Relaxed structures: Mn3SnN

Hydrostatic pressure was applied to Mn3SnN. The atoms and the lattice relaxed at each pressure.

Mn3SnN (R-3m), at 4 GPa, spin-polarized, relaxed in PBE (VASP):
{"group": "R-3m", "cell": {"a": 5.494, "c": 6.988}, "sites": [["Mn", "9e", 0, 0.5, 0], ["N", "3b", 0, 0, 0.5], ["Sn", "3a", 0, 0, 0]]}

Mn3SnN (R-3m), at 8 GPa, spin-polarized, relaxed in PBE (VASP):
{"group": "R-3m", "cell": {"a": 5.384, "c": 6.867}, "sites": [["Mn", "9e", 0, 0.5, 0], ["N", "3b", 0, 0, 0.5], ["Sn", "3a", 0, 0, 0]]}

Mn3SnN (R-3m), at 12 GPa, spin-polarized, relaxed in PBE (VASP):
{"group": "R-3m", "cell": {"a": 5.349, "c": 6.793}, "sites": [["Mn", "9e", 0, 0.5, 0], ["N", "3b", 0, 0, 0.5], ["Sn", "3a", 0, 0, 0]]}

Mn3SnN (R-3m), at 16 GPa, spin-polarized, relaxed in PBE (VASP):
{"group": "R-3m", "cell": {"a": 5.322, "c": 6.738}, "sites": [["Mn", "9e", 0, 0.5, 0], ["N", "3b", 0, 0, 0.5], ["Sn", "3a", 0, 0, 0]]}
